Relaxed structures: La2Au3AgSi4

In La2Au3AgSi4, one Au atom in 12 (5-fold site) was replaced by Pd or In. All runs used one cell of 40 atoms, in which the atoms and the lattice relaxed.

La2Au3AgSi4 (P-4m2), relaxed in r2SCAN:
{"group": "P-4m2", "cell": {"a": 4.407, "c": 10.186}, "sites": [["Ag", "1a", 0, 0, 0], ["Au", "1b", 0.5, 0.5, 0], ["Au", "2g", 0, 0.5, 0.3789], ["La", "2g", 0, 0.5, 0.7462], ["Si", "1c", 0.5, 0.5, 0.5], ["Si", "1d", 0, 0, 0.5], ["Si", "2g", 0, 0.5, 0.1348]]}

La2Au3AgSi4 (P-4m2), relaxed in PBEsol:
{"group": "P-4m2", "cell": {"a": 4.371, "c": 10.079}, "sites": [["Ag", "1a", 0, 0, 0], ["Au", "1b", 0.5, 0.5, 0], ["Au", "2g", 0, 0.5, 0.378], ["La", "2g", 0, 0.5, 0.7457], ["Si", "1c", 0.5, 0.5, 0.5], ["Si", "1d", 0, 0, 0.5], ["Si", "2g", 0, 0.5, 0.1341]]}

La2Au3AgSi4 (P-4m2), relaxed in HSE06:
{"group": "P-4m2", "cell": {"a": 4.394, "c": 10.198}, "sites": [["Ag", "1a", 0, 0, 0], ["Au", "1b", 0.5, 0.5, 0], ["Au", "2g", 0, 0.5, 0.3785], ["La", "2g", 0, 0.5, 0.7451], ["Si", "1c", 0.5, 0.5, 0.5], ["Si", "1d", 0, 0, 0.5], ["Si", "2g", 0, 0.5, 0.1353]]}

La2Au3AgSi4 (P-4m2), relaxed in HSEsol:
{"group": "P-4m2", "cell": {"a": 4.359, "c": 10.103}, "sites": [["Ag", "1a", 0, 0, 0], ["Au", "1b", 0.5, 0.5, 0], ["Au", "2g", 0, 0.5, 0.3783], ["La", "2g", 0, 0.5, 0.7453], ["Si", "1c", 0.5, 0.5, 0.5], ["Si", "1d", 0, 0, 0.5], ["Si", "2g", 0, 0.5, 0.1347]]}

Pd substituting for Au (5-fold site) in La2Au3AgSi4 (P-4m2), 1 in 12, relaxed in r2SCAN:
40
Lattice="-8.7852 0 0 0 -8.784 0 -4.3926 4.392 10.2053" pbc="T T T"
Au -6.587 -6.588 0.003
Au -2.198 -6.588 0.003
Ag -8.785 -4.388 0.002
Ag -8.785 -0.004 0.002
Si -6.588 -4.391 1.379
Si -2.198 -4.391 1.379
Si -6.588 -0.001 1.379
Si -2.198 -0.001 1.379
La -8.785 -6.588 2.599
La -4.393 -6.588 2.614
La -8.785 -2.196 2.617
La -4.393 -2.196 2.595
Au -6.59 -4.394 3.86
Au -2.195 -4.394 3.86
Au -6.59 0.002 3.86
Au -2.195 0.002 3.86
Si -8.785 -4.459 5.133
Si -4.393 -4.394 5.103
Si -10.98 -2.196 5.104
Si -6.591 -2.196 5.104
Si -4.393 0.002 5.103
Si -8.785 0.067 5.133
Si -10.916 2.196 5.134
Si -6.655 2.196 5.134
Au -8.785 -2.196 6.327
Au -4.393 -2.196 6.344
Pd -8.785 2.196 6.308
Au -4.393 2.196 6.327
La -10.978 -4.395 7.612
La -6.592 -4.395 7.612
La -10.978 0.003 7.612
La -6.592 0.003 7.612
Si -8.785 -2.196 8.818
Si -4.393 -2.196 8.826
Si -8.785 2.196 8.751
Si -4.393 2.196 8.816
Ag -8.785 0.013 10.2
Au -10.971 2.196 10.202
Au -6.599 2.196 10.202
Ag -8.785 4.379 10.2

Pd substituting for Au (5-fold site) in La2Au3AgSi4 (P-4m2), 1 in 12, relaxed in PBEsol:
40
Lattice="-8.7105 0 0 0 -8.7106 0 -4.3552 4.3553 10.0979" pbc="T T T"
Au -6.53 -6.533 0.003
Au -2.18 -6.533 0.003
Ag -8.71 -4.352 0.002
Ag -8.71 -0.004 0.002
Si -6.532 -4.354 1.358
Si -2.179 -4.354 1.358
Si -6.532 -0.001 1.358
Si -2.179 -0.001 1.358
La -8.71 -6.533 2.577
La -4.355 -6.533 2.589
La -8.71 -2.178 2.591
La -4.355 -2.178 2.572
Au -6.536 -4.358 3.814
Au -2.175 -4.358 3.814
Au -6.536 0.003 3.814
Au -2.175 0.003 3.814
Si -4.355 -4.357 5.048
Si -10.886 -2.178 5.049
Si -6.535 -2.178 5.049
Si -4.355 0.002 5.048
Si -8.71 -4.416 5.082
Si -8.71 0.061 5.082
Si -10.828 2.178 5.082
Si -6.593 2.178 5.082
Pd -8.71 2.178 6.247
Au -8.71 -2.178 6.269
Au -4.355 -2.178 6.284
Au -4.355 2.178 6.269
La -10.885 -4.359 7.527
La -6.536 -4.359 7.527
La -10.885 0.003 7.527
La -6.536 0.003 7.527
Si -8.71 -2.178 8.733
Si -4.355 -2.178 8.741
Si -8.71 2.178 8.663
Si -4.355 2.178 8.731
Ag -8.71 0.013 10.091
Au -10.876 2.178 10.092
Au -6.545 2.178 10.092
Ag -8.71 4.342 10.091

Pd substituting for Au (5-fold site) in La2Au3AgSi4 (P-4m2), 1 in 12, relaxed in HSE06:
40
Lattice="-8.7598 0 0 0 -8.7586 0 -4.3799 4.3793 10.2112" pbc="T T T"
Au -6.568 -6.569 0.003
Au -2.192 -6.569 0.003
Ag -8.76 -4.375 0.002
Ag -8.76 -0.004 0.002
Si -6.568 -4.378 1.386
Si -2.191 -4.378 1.386
Si -6.568 -0.001 1.386
Si -2.191 -0.001 1.386
La -8.76 -6.569 2.612
La -4.38 -6.569 2.627
La -8.76 -2.19 2.63
La -4.38 -2.19 2.609
Au -6.572 -4.381 3.86
Au -2.188 -4.381 3.86
Au -6.572 0.002 3.86
Au -2.188 0.002 3.86
Si -8.76 -4.444 5.138
Si -4.38 -4.381 5.106
Si -10.949 -2.19 5.107
Si -6.571 -2.19 5.107
Si -4.38 0.001 5.106
Si -8.76 0.065 5.138
Si -10.886 2.19 5.138
Si -6.634 2.19 5.138
Au -8.76 -2.19 6.334
Pd -8.76 2.19 6.306
Au -4.38 2.19 6.334
Au -4.38 -2.19 6.352
La -10.946 -4.383 7.605
La -6.573 -4.383 7.605
La -10.946 0.003 7.605
La -6.573 0.003 7.605
Si -8.76 2.19 8.743
Si -8.76 -2.19 8.816
Si -4.38 -2.19 8.827
Si -4.38 2.19 8.814
Ag -8.76 0.014 10.205
Au -10.939 2.19 10.208
Au -6.58 2.19 10.208
Ag -8.76 4.366 10.205

Pd substituting for Au (5-fold site) in La2Au3AgSi4 (P-4m2), 1 in 12, relaxed in HSEsol:
40
Lattice="-8.6904 0 0 0 -8.6902 0 -4.3452 4.3451 10.1115" pbc="T T T"
Au -6.516 -6.518 0.003
Au -2.175 -6.518 0.003
Ag 0 -4.341 0.002
Ag 0 -0.005 0.002
Si -6.517 -4.344 1.365
Si -2.174 -4.344 1.365
Si -6.517 -0.001 1.365
Si -2.174 -0.001 1.365
La -8.69 -6.518 2.583
La -4.345 -6.518 2.599
La -8.69 -2.173 2.601
La -4.345 -2.173 2.582
Au -6.52 -4.347 3.821
Au -2.171 -4.347 3.821
Au -6.52 0.002 3.821
Au -2.171 0.002 3.821
Si -8.69 -4.407 5.087
Si -4.345 -4.346 5.057
Si -10.863 -2.173 5.057
Si -6.518 -2.173 5.057
Si -4.345 0.001 5.057
Si -8.69 0.062 5.087
Si -10.802 2.173 5.087
Si -6.579 2.173 5.087
Pd -8.69 2.173 6.245
Au -8.69 -2.173 6.273
Au -4.345 -2.173 6.293
Au -4.345 2.173 6.272
La -10.859 -4.349 7.534
La -6.521 -4.349 7.534
La -10.859 0.003 7.534
La -6.521 0.003 7.534
Si -8.69 -2.173 8.737
Si -4.345 -2.173 8.748
Si -8.69 2.173 8.664
Si -4.345 2.173 8.735
Ag -8.69 0.014 10.106
Au -10.852 2.173 10.109
Au -6.529 2.173 10.109
Ag -8.69 4.331 10.106

In substituting for Au (5-fold site) in La2Au3AgSi4 (P-4m2), 1 in 12, relaxed in r2SCAN:
40
Lattice="-8.8484 0 0 0 -8.8571 0 -4.4242 4.4285 10.2102" pbc="T T T"
Ag -4.424 -8.821 0.016
Ag -4.424 -4.465 0.016
Au -6.672 -2.214 0.018
Au -2.176 -2.214 0.018
Si -6.643 -4.435 1.374
Si -2.206 -4.435 1.374
Si -6.643 0.006 1.374
Si -2.206 0.006 1.374
La -8.848 -2.214 2.547
La -8.848 -6.643 2.575
La -4.424 -6.643 2.551
La -4.424 -2.214 2.569
Au -6.622 -4.414 3.865
Au -2.227 -4.414 3.865
Au -6.622 -0.014 3.865
Au -2.227 -0.014 3.865
Si -6.534 -6.643 5.043
Si -2.315 -6.643 5.043
Si -8.848 -4.323 5.045
Si -8.848 -0.106 5.045
Si -4.424 -4.439 5.11
Si -11.051 -2.214 5.107
Si -6.646 -2.214 5.107
Si -4.424 0.01 5.11
Au -4.424 -2.214 6.322
Au -8.848 -2.214 6.374
In -8.848 2.214 6.412
Au -4.424 2.214 6.374
La -11.074 -4.414 7.63
La -6.623 -4.414 7.63
La -11.074 -0.014 7.63
La -6.623 -0.014 7.63
Si -8.848 -2.214 8.844
Si -4.424 -2.214 8.818
Si -4.424 2.214 8.85
Si -8.848 2.214 8.998
Ag -4.424 -4.418 10.202
Au -11.064 -2.214 10.205
Au -6.633 -2.214 10.205
Ag -4.424 -0.011 10.202

In substituting for Au (5-fold site) in La2Au3AgSi4 (P-4m2), 1 in 12, relaxed in PBEsol:
40
Lattice="-8.7756 0 0 0 -8.7826 0 -4.3878 4.3913 10.0994" pbc="T T T"
Ag -4.388 -8.743 0.018
Ag -4.388 -4.431 0.018
Au -6.62 -2.196 0.021
Au -2.155 -2.196 0.021
Si -6.59 -4.399 1.349
Si -2.186 -4.399 1.349
Si -6.59 0.008 1.349
Si -2.186 0.008 1.349
La -8.776 -6.587 2.545
La -4.388 -6.587 2.536
La -8.776 -2.196 2.532
La -4.388 -2.196 2.546
Au -6.569 -4.378 3.815
Au -2.207 -4.378 3.815
Au -6.569 -0.013 3.815
Au -2.207 -0.013 3.815
Si -6.494 -6.587 4.987
Si -2.282 -6.587 4.987
Si -8.776 -4.302 4.99
Si -8.776 -0.09 4.99
Si -4.388 -4.398 5.054
Si -10.964 -2.196 5.051
Si -6.587 -2.196 5.051
Si -4.388 0.006 5.054
Au -8.776 -2.196 6.303
Au -4.388 -2.196 6.264
Au -4.388 2.196 6.304
In -8.776 2.196 6.368
La -10.98 -4.38 7.541
La -6.571 -4.38 7.541
La -10.98 -0.011 7.541
La -6.571 -0.011 7.541
Si -4.388 -2.196 8.733
Si -8.776 -2.196 8.752
Si -4.388 2.196 8.757
Si -8.776 2.196 8.927
Ag -4.388 -4.383 10.089
Au -10.973 -2.196 10.091
Au -6.578 -2.196 10.091
Ag -4.388 -0.008 10.089

In substituting for Au (5-fold site) in La2Au3AgSi4 (P-4m2), 1 in 12, relaxed in HSE06:
40
Lattice="-8.8131 0 0 0 -8.8245 0 -4.4066 4.4122 10.2398" pbc="T T T"
Ag -4.407 -8.79 0.016
Ag -4.407 -4.447 0.016
Au -6.644 -2.206 0.019
Au -2.169 -2.206 0.019
Si -6.615 -4.419 1.382
Si -2.198 -4.419 1.382
Si -6.615 0.006 1.382
Si -2.198 0.006 1.382
La -8.813 -6.618 2.585
La -4.407 -6.618 2.567
La -8.813 -2.206 2.563
La -4.407 -2.206 2.584
Au -6.596 -4.399 3.87
Au -2.217 -4.399 3.87
Au -6.596 -0.013 3.87
Au -2.217 -0.013 3.87
Si -6.513 -6.618 5.058
Si -2.3 -6.618 5.058
Si -4.407 -4.423 5.125
Si -8.813 -4.313 5.062
Si -11.006 -2.206 5.12
Si -6.62 -2.206 5.12
Si -8.813 -0.1 5.062
Si -4.407 0.01 5.125
Au -4.407 -2.206 6.344
Au -8.813 -2.206 6.398
In -8.813 2.206 6.442
Au -4.407 2.206 6.399
La -11.03 -4.398 7.647
La -6.596 -4.398 7.647
La -11.03 -0.015 7.647
La -6.596 -0.015 7.647
Si -4.407 -2.206 8.837
Si -8.813 -2.206 8.865
Si -4.407 2.206 8.871
Si -8.813 2.206 9.018
Ag -4.407 -4.402 10.232
Au -11.019 -2.206 10.233
Au -6.608 -2.206 10.233
Ag -4.407 -0.01 10.232

In substituting for Au (5-fold site) in La2Au3AgSi4 (P-4m2), 1 in 12, relaxed in HSEsol:
40
Lattice="-8.7405 0 0 0 -8.7549 0 -4.3703 4.3775 10.1411" pbc="T T T"
Ag -4.37 -8.717 0.015
Ag -4.37 -4.416 0.015
Au -6.592 -2.189 0.02
Au -2.149 -2.189 0.02
Si -6.559 -4.385 1.362
Si -2.182 -4.385 1.362
Si -6.559 0.007 1.362
Si -2.182 0.007 1.362
La -4.37 -6.566 2.543
La -8.741 -2.189 2.539
La -8.741 -6.566 2.553
La -4.37 -2.189 2.555
Au -6.543 -4.366 3.832
Au -2.198 -4.366 3.832
Au -6.543 -0.011 3.832
Au -2.198 -0.011 3.832
Si -6.467 -6.566 5.011
Si -2.273 -6.566 5.011
Si -8.741 -4.286 5.015
Si -8.741 -0.092 5.015
Si -4.37 -4.384 5.074
Si -10.918 -2.189 5.068
Si -6.563 -2.189 5.068
Si -4.37 0.007 5.074
Au -8.741 -2.189 6.331
Au -4.37 -2.189 6.285
Au -4.37 2.189 6.331
In -8.741 2.189 6.395
La -10.938 -4.365 7.576
La -6.543 -4.365 7.576
La -10.938 -0.013 7.576
La -6.543 -0.013 7.576
Si -8.741 -2.189 8.78
Si -4.37 -2.189 8.76
Si -4.37 2.189 8.787
Si -8.741 2.189 8.947
Ag -4.37 -4.37 10.133
Au -10.928 -2.189 10.133
Au -6.553 -2.189 10.133
Ag -4.37 -0.008 10.133
